Relaxed structures: TaNbMo2Ir4Si4

Biaxial strain was applied to TaNbMo2Ir4Si4 in the (001) plane. Positive strain is tensile. Indices refer to the conventional cell of the ordered crystal (Pm). The atoms and the rest of the lattice relaxed, so that the only stress is the imposed one.

TaNbMo2Ir4Si4 (Pm), -0.8% biaxial strain in the (001) plane, spin-polarized, relaxed in PBEsol (VASP):
{"group": "Pm", "cell": {"a": 6.255, "b": 3.767, "c": 7.221, "beta": 90.06}, "sites": [["Ir", "1a", 0.3528, 0, 0.8155], ["Ir", "1a", 0.8496, 0, 0.1859], ["Ir", "1b", 0.1474, 0.5, 0.3116], ["Ir", "1b", 0.6463, 0.5, 0.6881], ["Mo", "1a", 0.4728, 0, 0.4196], ["Mo", "1a", 0.9735, 0, 0.58], ["Nb", "1b", 0.0265, 0.5, 0.9179], ["Si", "1a", 0.2329, 0, 0.1293], ["Si", "1a", 0.7357, 0, 0.8696], ["Si", "1b", 0.2674, 0.5, 0.619], ["Si", "1b", 0.7686, 0.5, 0.3819], ["Ta", "1b", 0.5265, 0.5, 0.0815]]}

TaNbMo2Ir4Si4 (Pm), -1.6% biaxial strain in the (001) plane, spin-polarized, relaxed in PBEsol (VASP):
{"group": "Pm", "cell": {"a": 6.204, "b": 3.737, "c": 7.27, "beta": 90.05}, "sites": [["Ir", "1a", 0.3523, 0, 0.8169], ["Ir", "1a", 0.8491, 0, 0.1846], ["Ir", "1b", 0.1478, 0.5, 0.3124], ["Ir", "1b", 0.6467, 0.5, 0.6873], ["Mo", "1a", 0.4727, 0, 0.4194], ["Mo", "1a", 0.9735, 0, 0.5801], ["Nb", "1b", 0.0272, 0.5, 0.9178], ["Si", "1a", 0.2329, 0, 0.1292], ["Si", "1a", 0.7359, 0, 0.8698], ["Si", "1b", 0.2668, 0.5, 0.6187], ["Si", "1b", 0.7679, 0.5, 0.3822], ["Ta", "1b", 0.5273, 0.5, 0.0817]]}

TaNbMo2Ir4Si4 (Pm), -2.4% biaxial strain in the (001) plane, spin-polarized, relaxed in PBEsol (VASP):
{"group": "Pm", "cell": {"a": 6.154, "b": 3.707, "c": 7.324, "beta": 90.06}, "sites": [["Ir", "1a", 0.3517, 0, 0.8184], ["Ir", "1a", 0.8486, 0, 0.183], ["Ir", "1b", 0.1481, 0.5, 0.3134], ["Ir", "1b", 0.6471, 0.5, 0.6863], ["Mo", "1a", 0.4729, 0, 0.4192], ["Mo", "1a", 0.9734, 0, 0.5802], ["Nb", "1b", 0.0278, 0.5, 0.9176], ["Si", "1a", 0.2329, 0, 0.1291], ["Si", "1a", 0.7358, 0, 0.8698], ["Si", "1b", 0.2662, 0.5, 0.6185], ["Si", "1b", 0.7674, 0.5, 0.3824], ["Ta", "1b", 0.528, 0.5, 0.0819]]}

TaNbMo2Ir4Si4 (Pm), -2.4% biaxial strain in the (001) plane, other dimensions held, spin-polarized, relaxed in PBEsol (VASP):
{"group": "Pm", "cell": {"a": 6.154, "b": 3.707, "c": 7.175, "beta": 90.06}, "sites": [["Ir", "1a", 0.3525, 0, 0.8156], ["Ir", "1a", 0.8495, 0, 0.1856], ["Ir", "1b", 0.1476, 0.5, 0.312], ["Ir", "1b", 0.6465, 0.5, 0.6877], ["Mo", "1a", 0.4728, 0, 0.42], ["Mo", "1a", 0.9733, 0, 0.5795], ["Nb", "1b", 0.0271, 0.5, 0.9185], ["Si", "1a", 0.2341, 0, 0.1287], ["Si", "1a", 0.7371, 0, 0.8702], ["Si", "1b", 0.2655, 0.5, 0.619], ["Si", "1b", 0.7668, 0.5, 0.382], ["Ta", "1b", 0.5272, 0.5, 0.081]]}
